Relaxed structures: Ti3MoC3N

Biaxial strain was applied to Ti3MoC3N in the (10-10) plane. Positive strain is tensile. The atoms and the rest of the lattice relaxed, so that the only stress is the imposed one.

Ti3MoC3N (R3m), relaxed in PBEsol:
{"group": "R3m", "cell": {"a": 3.021, "c": 29.711}, "sites": [["C", "3a", 0, 0, 0.2514], ["C", "3a", 0, 0, 0.4996], ["C", "3a", 0, 0, 0.7491], ["Mo", "3a", 0, 0, 0.8756], ["N", "3a", 0, 0, 0], ["Ti", "3a", 0, 0, 0.1243], ["Ti", "3a", 0, 0, 0.375], ["Ti", "3a", 0, 0, 0.625]]}

Ti3MoC3N (R3m), -0.75% biaxial strain in the (10-10) plane, relaxed in r2SCAN:
{"group": "Cm", "cell": {"a": 5.293, "b": 3.02, "c": 10.054, "beta": 100.16}, "sites": [["C", "2a", 0.0001, 0.5, 0.4988], ["C", "2a", 0.2494, 0.5, 0.2471], ["C", "2a", 0.2508, 0, 0.7546], ["Mo", "2a", 0.3755, 0.5, 0.6266], ["N", "2a", 0.4999, 0.5, 0.0001], ["Ti", "2a", 0.1234, 0.5, 0.8739], ["Ti", "2a", 0.1251, 0, 0.3736], ["Ti", "2a", 0.3757, 0, 0.1254]]}

Ti3MoC3N (R3m), -0.75% biaxial strain in the (10-10) plane, relaxed in PBEsol:
{"group": "Cm", "cell": {"a": 5.256, "b": 2.998, "c": 9.987, "beta": 100.2}, "sites": [["C", "2a", 0.0001, 0.5, 0.5014], ["C", "2a", 0.2492, 0.5, 0.2457], ["C", "2a", 0.2505, 0, 0.7526], ["Mo", "2a", 0.1245, 0, 0.3734], ["N", "2a", 0.0001, 0, 0.9999], ["Ti", "2a", 0.1245, 0.5, 0.8752], ["Ti", "2a", 0.3751, 0.5, 0.6269], ["Ti", "2a", 0.376, 0, 0.1248]]}

Ti3MoC3N (R3m), -1.5% biaxial strain in the (10-10) plane, relaxed in r2SCAN:
{"group": "Cm", "cell": {"a": 5.317, "b": 2.998, "c": 9.984, "beta": 100.35}, "sites": [["C", "2a", 0.2498, 0.5, 0.2453], ["C", "2a", 0.2503, 0, 0.753], ["C", "2a", 0.4995, 0, 0.5014], ["Mo", "2a", 0.1245, 0, 0.3735], ["N", "2a", 0.0003, 0, 0.9999], ["Ti", "2a", 0.1237, 0.5, 0.8746], ["Ti", "2a", 0.3742, 0.5, 0.6263], ["Ti", "2a", 0.3777, 0, 0.126]]}

Ti3MoC3N (R3m), -1.5% biaxial strain in the (10-10) plane, relaxed in PBEsol:
{"group": "Cm", "cell": {"a": 5.28, "b": 2.976, "c": 9.919, "beta": 100.43}, "sites": [["C", "2a", 0.0003, 0.5, 0.4983], ["C", "2a", 0.2498, 0.5, 0.2473], ["C", "2a", 0.2502, 0, 0.7545], ["Mo", "2a", 0.3754, 0.5, 0.6265], ["N", "2a", 0.4997, 0.5, 0.0002], ["Ti", "2a", 0.1231, 0.5, 0.8753], ["Ti", "2a", 0.1254, 0, 0.3732], ["Ti", "2a", 0.376, 0, 0.1248]]}

Ti3MoC3N (R3m), -2.25% biaxial strain in the (10-10) plane, relaxed in r2SCAN:
{"group": "Cm", "cell": {"a": 5.341, "b": 2.975, "c": 9.914, "beta": 100.55}, "sites": [["C", "2a", 0.2499, 0, 0.7531], ["C", "2a", 0.2505, 0.5, 0.2451], ["C", "2a", 0.4991, 0, 0.5017], ["Mo", "2a", 0.1246, 0, 0.3735], ["N", "2a", 0.0005, 0, 0.9998], ["Ti", "2a", 0.1232, 0.5, 0.8747], ["Ti", "2a", 0.3735, 0.5, 0.6261], ["Ti", "2a", 0.3787, 0, 0.1259]]}

Ti3MoC3N (R3m), -2.25% biaxial strain in the (10-10) plane, relaxed in PBEsol:
{"group": "Cm", "cell": {"a": 5.305, "b": 2.953, "c": 9.851, "beta": 100.67}, "sites": [["C", "2a", 0.0007, 0.5, 0.4981], ["C", "2a", 0.2496, 0, 0.7546], ["C", "2a", 0.2501, 0.5, 0.2472], ["Mo", "2a", 0.3752, 0.5, 0.6265], ["N", "2a", 0.4996, 0.5, 0.0002], ["Ti", "2a", 0.1223, 0.5, 0.8754], ["Ti", "2a", 0.126, 0, 0.3733], ["Ti", "2a", 0.3765, 0, 0.1247]]}

Ti3MoC3N (R3m), -2.25% biaxial strain in the (10-10) plane, other dimensions held, relaxed in r2SCAN:
{"group": "Cm", "cell": {"a": 5.271, "b": 2.975, "c": 9.904, "beta": 100.22}, "sites": [["C", "2a", 0.2497, 0.5, 0.245], ["C", "2a", 0.2503, 0, 0.7531], ["C", "2a", 0.4996, 0, 0.5019], ["Mo", "2a", 0.1245, 0, 0.3735], ["N", "2a", 0.0003, 0, 0.9998], ["Ti", "2a", 0.1238, 0.5, 0.8748], ["Ti", "2a", 0.3744, 0.5, 0.6266], ["Ti", "2a", 0.3774, 0, 0.1255]]}

Ti3MoC3N (R3m), -2.25% biaxial strain in the (10-10) plane, other dimensions held, relaxed in PBEsol:
{"group": "Cm", "cell": {"a": 5.233, "b": 2.953, "c": 9.837, "beta": 100.21}, "sites": [["C", "2a", 0.0002, 0.5, 0.4978], ["C", "2a", 0.2498, 0.5, 0.2472], ["C", "2a", 0.2504, 0, 0.7548], ["Mo", "2a", 0.3755, 0.5, 0.6265], ["N", "2a", 0.4998, 0.5, 0.0003], ["Ti", "2a", 0.1232, 0.5, 0.8758], ["Ti", "2a", 0.1253, 0, 0.3729], ["Ti", "2a", 0.376, 0, 0.1246]]}
